Relaxed structures: Pb7SnSe8

Biaxial strain was applied to Pb7SnSe8 in the (001) plane. Positive strain is tensile. The atoms and the rest of the lattice relaxed, so that the only stress is the imposed one.

Pb7SnSe8 (Fm-3m), relaxed in HSE06 (VASP):
{"group": "Fm-3m", "cell": {"a": 12.302}, "sites": [["Pb", "4a", 0, 0, 0], ["Pb", "24d", 0, 0.25, 0.25], ["Se", "8c", 0.25, 0.25, 0.25], ["Se", "24e", 0, 0, 0.2525], ["Sn", "4b", 0, 0, 0.5]]}

Pb7SnSe8 (Fm-3m), relaxed in r2SCAN-L (VASP):
{"group": "Fm-3m", "cell": {"a": 12.356}, "sites": [["Pb", "4a", 0, 0, 0], ["Pb", "24d", 0, 0.25, 0.25], ["Se", "8c", 0.25, 0.25, 0.25], ["Se", "24e", 0, 0, 0.2524], ["Sn", "4b", 0, 0, 0.5]]}

Pb7SnSe8 (Fm-3m), relaxed in rSCAN (VASP):
{"group": "Fm-3m", "cell": {"a": 12.288}, "sites": [["Pb", "4a", 0, 0, 0], ["Pb", "24d", 0, 0.25, 0.25], ["Se", "8c", 0.25, 0.25, 0.25], ["Se", "24e", 0, 0, 0.2525], ["Sn", "4b", 0, 0, 0.5]]}

Pb7SnSe8 (Fm-3m), -1% biaxial strain in the (001) plane, relaxed in HSE06 (VASP):
{"group": "I4/mmm", "cell": {"a": 8.612, "c": 12.327}, "sites": [["Pb", "2a", 0, 0, 0], ["Pb", "4c", 0, 0.5, 0], ["Pb", "8f", 0.25, 0.25, 0.25], ["Se", "4d", 0, 0.5, 0.25], ["Se", "4e", 0, 0, 0.2526], ["Se", "8h", 0.2474, 0.2474, 0.5], ["Sn", "2b", 0, 0, 0.5]]}

Pb7SnSe8 (Fm-3m), -1% biaxial strain in the (001) plane, relaxed in r2SCAN (VASP):
{"group": "I4/mmm", "cell": {"a": 8.624, "c": 12.343}, "sites": [["Pb", "2a", 0, 0, 0], ["Pb", "4c", 0, 0.5, 0], ["Pb", "8f", 0.25, 0.25, 0.25], ["Se", "4d", 0, 0.5, 0.25], ["Se", "4e", 0, 0, 0.2527], ["Se", "8h", 0.2473, 0.2473, 0.5], ["Sn", "2b", 0, 0, 0.5]]}

Pb7SnSe8 (Fm-3m), -1% biaxial strain in the (001) plane, relaxed in r2SCAN-L (VASP):
{"group": "I4/mmm", "cell": {"a": 8.65, "c": 12.382}, "sites": [["Pb", "2a", 0, 0, 0], ["Pb", "4c", 0, 0.5, 0], ["Pb", "8f", 0.25, 0.25, 0.25], ["Se", "4d", 0, 0.5, 0.25], ["Se", "4e", 0, 0, 0.2525], ["Se", "8h", 0.2475, 0.2475, 0.5], ["Sn", "2b", 0, 0, 0.5]]}

Pb7SnSe8 (Fm-3m), -0.5% biaxial strain in the (001) plane, relaxed in HSE06 (VASP):
{"group": "I4/mmm", "cell": {"a": 8.655, "c": 12.315}, "sites": [["Pb", "2a", 0, 0, 0], ["Pb", "4c", 0, 0.5, 0], ["Pb", "8f", 0.25, 0.25, 0.25], ["Se", "4d", 0, 0.5, 0.25], ["Se", "4e", 0, 0, 0.2526], ["Se", "8h", 0.2474, 0.2474, 0.5], ["Sn", "2b", 0, 0, 0.5]]}

Pb7SnSe8 (Fm-3m), -0.5% biaxial strain in the (001) plane, relaxed in PBEsol (VASP):
{"group": "I4/mmm", "cell": {"a": 8.556, "c": 12.17}, "sites": [["Pb", "2a", 0, 0, 0], ["Pb", "4c", 0, 0.5, 0], ["Pb", "8f", 0.25, 0.25, 0.25], ["Se", "4d", 0, 0.5, 0.25], ["Se", "4e", 0, 0, 0.253], ["Se", "8h", 0.247, 0.247, 0.5], ["Sn", "2b", 0, 0, 0.5]]}

Pb7SnSe8 (Fm-3m), -0.5% biaxial strain in the (001) plane, relaxed in r2SCAN (VASP):
{"group": "I4/mmm", "cell": {"a": 8.667, "c": 12.331}, "sites": [["Pb", "2a", 0, 0, 0], ["Pb", "4c", 0, 0.5, 0], ["Pb", "8f", 0.25, 0.25, 0.25], ["Se", "4d", 0, 0.5, 0.25], ["Se", "4e", 0, 0, 0.2526], ["Se", "8h", 0.2474, 0.2474, 0.5], ["Sn", "2b", 0, 0, 0.5]]}

Pb7SnSe8 (Fm-3m), -0.5% biaxial strain in the (001) plane, relaxed in r2SCAN-L (VASP):
{"group": "I4/mmm", "cell": {"a": 8.693, "c": 12.369}, "sites": [["Pb", "2a", 0, 0, 0], ["Pb", "4c", 0, 0.5, 0], ["Pb", "8f", 0.25, 0.25, 0.25], ["Se", "4d", 0, 0.5, 0.25], ["Se", "4e", 0, 0, 0.2524], ["Se", "8h", 0.2475, 0.2475, 0.5], ["Sn", "2b", 0, 0, 0.5]]}

Pb7SnSe8 (Fm-3m), +0.5% biaxial strain in the (001) plane, relaxed in HSE06 (VASP):
{"group": "I4/mmm", "cell": {"a": 8.742, "c": 12.29}, "sites": [["Pb", "2a", 0, 0, 0], ["Pb", "4c", 0, 0.5, 0], ["Pb", "8f", 0.25, 0.25, 0.25], ["Se", "4d", 0, 0.5, 0.25], ["Se", "4e", 0, 0, 0.2525], ["Se", "8h", 0.2475, 0.2475, 0.5], ["Sn", "2b", 0, 0, 0.5]]}

Pb7SnSe8 (Fm-3m), +0.5% biaxial strain in the (001) plane, relaxed in r2SCAN (VASP):
{"group": "I4/mmm", "cell": {"a": 8.754, "c": 12.307}, "sites": [["Pb", "2a", 0, 0, 0], ["Pb", "4c", 0, 0.5, 0], ["Pb", "8f", 0.25, 0.25, 0.25], ["Se", "4d", 0, 0.5, 0.25], ["Se", "4e", 0, 0, 0.2526], ["Se", "8h", 0.2474, 0.2474, 0.5], ["Sn", "2b", 0, 0, 0.5]]}

Pb7SnSe8 (Fm-3m), +0.5% biaxial strain in the (001) plane, relaxed in r2SCAN-L (VASP):
{"group": "I4/mmm", "cell": {"a": 8.781, "c": 12.343}, "sites": [["Pb", "2a", 0, 0, 0], ["Pb", "4c", 0, 0.5, 0], ["Pb", "8f", 0.25, 0.25, 0.25], ["Se", "4d", 0, 0.5, 0.25], ["Se", "4e", 0, 0, 0.2524], ["Se", "8h", 0.2476, 0.2476, 0.5], ["Sn", "2b", 0, 0, 0.5]]}

Pb7SnSe8 (Fm-3m), +1% biaxial strain in the (001) plane, relaxed in HSE06 (VASP):
{"group": "I4/mmm", "cell": {"a": 8.786, "c": 12.277}, "sites": [["Pb", "2a", 0, 0, 0], ["Pb", "4c", 0, 0.5, 0], ["Pb", "8f", 0.25, 0.25, 0.25], ["Se", "4d", 0, 0.5, 0.25], ["Se", "4e", 0, 0, 0.2525], ["Se", "8h", 0.2475, 0.2475, 0.5], ["Sn", "2b", 0, 0, 0.5]]}

Pb7SnSe8 (Fm-3m), +1% biaxial strain in the (001) plane, relaxed in PBEsol (VASP):
{"group": "I4/mmm", "cell": {"a": 8.684, "c": 12.141}, "sites": [["Pb", "2a", 0, 0, 0], ["Pb", "4c", 0, 0.5, 0], ["Pb", "8f", 0.25, 0.25, 0.25], ["Se", "4d", 0, 0.5, 0.25], ["Se", "4e", 0, 0, 0.2529], ["Se", "8h", 0.2471, 0.2471, 0.5], ["Sn", "2b", 0, 0, 0.5]]}

Pb7SnSe8 (Fm-3m), +1% biaxial strain in the (001) plane, relaxed in r2SCAN (VASP):
{"group": "I4/mmm", "cell": {"a": 8.798, "c": 12.295}, "sites": [["Pb", "2a", 0, 0, 0], ["Pb", "4c", 0, 0.5, 0], ["Pb", "8f", 0.25, 0.25, 0.25], ["Se", "4d", 0, 0.5, 0.25], ["Se", "4e", 0, 0, 0.2526], ["Se", "8h", 0.2475, 0.2475, 0.5], ["Sn", "2b", 0, 0, 0.5]]}

Pb7SnSe8 (Fm-3m), +1% biaxial strain in the (001) plane, relaxed in r2SCAN-L (VASP):
{"group": "I4/mmm", "cell": {"a": 8.825, "c": 12.33}, "sites": [["Pb", "2a", 0, 0, 0], ["Pb", "4c", 0, 0.5, 0], ["Pb", "8f", 0.25, 0.25, 0.25], ["Se", "4d", 0, 0.5, 0.25], ["Se", "4e", 0, 0, 0.2524], ["Se", "8h", 0.2477, 0.2477, 0.5], ["Sn", "2b", 0, 0, 0.5]]}

Pb7SnSe8 (Fm-3m), +1% biaxial strain in the (001) plane, relaxed in rSCAN (VASP):
{"group": "I4/mmm", "cell": {"a": 8.775, "c": 12.264}, "sites": [["Pb", "2a", 0, 0, 0], ["Pb", "4c", 0, 0.5, 0], ["Pb", "8f", 0.25, 0.25, 0.25], ["Se", "4d", 0, 0.5, 0.25], ["Se", "4e", 0, 0, 0.2524], ["Se", "8h", 0.2476, 0.2476, 0.5], ["Sn", "2b", 0, 0, 0.5]]}

Pb7SnSe8 (Fm-3m), +1% biaxial strain in the (001) plane, other dimensions held, relaxed in HSE06 (VASP):
{"group": "I4/mmm", "cell": {"a": 8.786, "c": 12.302}, "sites": [["Pb", "2a", 0, 0, 0], ["Pb", "4c", 0, 0.5, 0], ["Pb", "8f", 0.25, 0.25, 0.25], ["Se", "4d", 0, 0.5, 0.25], ["Se", "4e", 0, 0, 0.2525], ["Se", "8h", 0.2475, 0.2475, 0.5], ["Sn", "2b", 0, 0, 0.5]]}

Pb7SnSe8 (Fm-3m), +1% biaxial strain in the (001) plane, other dimensions held, relaxed in PBEsol (VASP):
{"group": "I4/mmm", "cell": {"a": 8.684, "c": 12.16}, "sites": [["Pb", "2a", 0, 0, 0], ["Pb", "4c", 0, 0.5, 0], ["Pb", "8f", 0.25, 0.25, 0.25], ["Se", "4d", 0, 0.5, 0.25], ["Se", "4e", 0, 0, 0.2529], ["Se", "8h", 0.2471, 0.2471, 0.5], ["Sn", "2b", 0, 0, 0.5]]}

Pb7SnSe8 (Fm-3m), +1% biaxial strain in the (001) plane, other dimensions held, relaxed in r2SCAN (VASP):
{"group": "I4/mmm", "cell": {"a": 8.798, "c": 12.319}, "sites": [["Pb", "2a", 0, 0, 0], ["Pb", "4c", 0, 0.5, 0], ["Pb", "8f", 0.25, 0.25, 0.25], ["Se", "4d", 0, 0.5, 0.25], ["Se", "4e", 0, 0, 0.2526], ["Se", "8h", 0.2475, 0.2475, 0.5], ["Sn", "2b", 0, 0, 0.5]]}

Pb7SnSe8 (Fm-3m), +1% biaxial strain in the (001) plane, other dimensions held, relaxed in r2SCAN-L (VASP):
{"group": "I4/mmm", "cell": {"a": 8.825, "c": 12.356}, "sites": [["Pb", "2a", 0, 0, 0], ["Pb", "4c", 0, 0.5, 0], ["Pb", "8f", 0.25, 0.25, 0.25], ["Se", "4d", 0, 0.5, 0.25], ["Se", "4e", 0, 0, 0.2524], ["Se", "8h", 0.2477, 0.2477, 0.5], ["Sn", "2b", 0, 0, 0.5]]}
